Crystal record: AgCoO2 (P4/mmm)

This crystal was built from LiCoO2 (R-3m) by replacing Li by Ag, then relaxing it anew from a structure of space group P4/mmm.

Method
PBE: plane-wave DFT (VASP), gave the structure
MACE-MPA-0: machine-learned potential, relaxed for itself
LAK: meta-GGA DFT (VASP), at the PBE geometry

Computing times, on virtual CPUs of a shared server
Method | k-points | Work | Runs | Total CPU time
PBE (VASP) | 10×10×3 to 12×12×12 | 3 cells of 4 to 8 atoms, relaxed | 24 | 1.8 h
LAK (VASP) | 10×10×3 to 12×12×12 | 3 cells of 4 to 8 atoms, fixed geometry | 8 | 80 min
MACE-MPA-0 | n/a | 3 cells of 4 to 8 atoms, relaxed, some with phonons and elastic constants | 51 | 0.4 min
This crystal was computed as one of a series. A total includes any relaxation, mostly from another method's geometry, and further runs for band edges, spin states, other properties or references, whose cells and meshes can differ.

A machine-learned potential finds that this structure, once disturbed, distorts and gains at least 106 meV per atom. PBE often misses the gap of magnetic compounds like this one. Bulk AgCoO2 (P4/mmm) was computed with parallel spins. At its relaxed geometry under PBE, the lower of two antiparallel starts ends about 65 meV per magnetic atom lower, so the moment, gap and stability given are not the ground state's.

Structure
The crystal is tetragonal (P4/mmm). Its primitive cell in POSCAR format:
AgCoO2
1.0
3.0792 0 0
0 3.0792 0
0 0 4.8396
Ag O Co
1 2 1
Direct
0 0 0
0 0 0.5
0.5 0.5 0
0.5 0.5 0.5

Properties
Property | Method and value
Formation energy (eV/atom) | PBE gives −0.154
Spin moment per atom (μB) | PBE gives 0.78, LAK gives 0.80
Volume per atom (Å³) | PBE gives 11.47, MACE-MPA-0 gives 11.27
Bulk modulus (GPa) | MACE-MPA-0 gives 164

It has no band gap in PBE, and the states at the Fermi level are mainly Co d. In GPAW, PBE gives a formation energy of −0.105 eV/atom. Local-orbital BLYP in the program SIESTA disagrees on the formation energy, giving −0.350 eV/atom.

Experiment
A sample of this composition has been made, with a cell that fits R-3m (quoted by Muguerra et al., 2008).

Stability
At 0 K, MACE-MPA-0 finds it unstable, with imaginary vibration in a supercell of 32 atoms (down to 150i cm⁻¹). In PBE another structure, of space group R-3m, lies 521 meV/atom lower.